Hexagonal HfRuGa from first principles

The starting structure is a calculated one, made by putting other elements into a structure from the Materials Project or the Crystallography Open Database and relaxing it with the learned potential PET-OMat.

We optimised the atoms and lattice with plane-wave r2SCAN in VASP, keeping the symmetry. For comparison we relaxed it with PBEsol (Quantum ESPRESSO) and the machine-learned potential SevenNet-l3i5.

Computing times, on virtual CPUs of a shared Intel Xeon server
Method | k-points | One run
r2SCAN (VASP) | 6×6×10 | not given
r2SCAN (GPAW) | 6×6×10 | 1.8 min on 8 CPUs
PBEsol (Quantum ESPRESSO) | 6×6×10 | not given
TASK (VASP) | 6×6×10 | not given
SevenNet-l3i5 | n/a | under 1 s on 1 CPU
One run is the wall time to compute the 9-atom cell from scratch, at fixed geometry with those k-points, plus any analysis of its bands, orbitals and charges, which differs between methods.

The density of states is a broadened average over interpolated bands, and can be 20% or more from the value at the Fermi level itself.

The crystal is hexagonal, P-62m (No. 189), with a = 7.034 Å, c = 3.367 Å. Its sites are Ga 1a (0, 0, 0), 2d (1/3, 2/3, 1/2); Ru 3g (0, 0.2594, 1/2); Hf 3f (0, 0.5971, 0).

Property | Method and value
Formation energy (eV/atom) | r2SCAN gives −0.713, PBEsol gives −0.640, SevenNet-l3i5 gives −0.607
Volume per atom (Å³) | r2SCAN gives 16.03, PBEsol gives 15.80, SevenNet-l3i5 gives 16.36
Bulk modulus (GPa) | SevenNet-l3i5 gives 184
Density of states at E_F (states/eV per atom) | r2SCAN gives 0.26, PBEsol gives 0.30

It has no band gap in r2SCAN, and the states at the Fermi level are mainly Hf d and Ru d.

At 0 K, SevenNet-l3i5 finds it unstable, with imaginary vibration in a supercell of 36 atoms (down to 38i cm⁻¹).